Trigonal ZrRh4Ga3 from first principles

The starting structure is a calculated one from the Alexandria database (agm005947013).

How was it computed?
The geometry is from r2SCAN (VASP, 450 eV cutoff) under symmetry constraints. Values from the machine-learned potential PET-MAD-S 1.6 follow a separate relaxation.

Computing times, on virtual CPUs of a shared Intel Xeon server
Method | k-points | One run
r2SCAN (VASP) | 9×9×9 | not given
r2SCAN (GPAW) | 9×9×9 | 7.5 min on 8 CPUs
SCAN (VASP) | 9×9×9 | not given
PET-MAD-S 1.6 | n/a | under 1 s on 1 CPU
One run is the wall time to compute the 8-atom cell from scratch, at fixed geometry with those k-points, plus any analysis of its bands, orbitals and charges, which differs between methods.

A machine-learned potential finds that this structure, once disturbed, distorts and gains at least 9 meV per atom. The density of states is a broadened average over interpolated bands, and can be 20% or more from the value at the Fermi level itself.

Where are the atoms?
The crystal is trigonal (R-3m). Its primitive cell in JSON:
{"lattice_angstrom": [[2.1793, -3.7746, 0.0], [4.3585, 0.0, 0.0], [-2.1793, 1.2582, 7.0845]], "species": ["Ga", "Ga", "Ga", "Zr", "Rh", "Rh", "Rh", "Rh"], "fractional": [[0.5, 0.5, 0.5], [0.2512, 0.2512, 0.7535], [0.7488, 0.7488, 0.2465], [0.0, 0.0, 0.0], [0.1282, 0.1282, 0.3847], [0.8718, 0.8718, 0.6153], [0.3823, 0.3823, 0.1468], [0.6177, 0.6177, 0.8532]]}

What is known of its stability?
At 0 K, PET-MAD-S 1.6 finds it unstable against strain.

What does the calculation predict?
Property | Method and value
Formation energy (eV/atom) | r2SCAN gives −0.818, PET-MAD-S 1.6 gives −0.816
Volume per atom (Å³) | r2SCAN gives 14.57, PET-MAD-S 1.6 gives 14.64
Density of states at E_F (states/eV per atom) | r2SCAN gives 0.53

It has no band gap in r2SCAN, and the states at the Fermi level are mainly Rh d.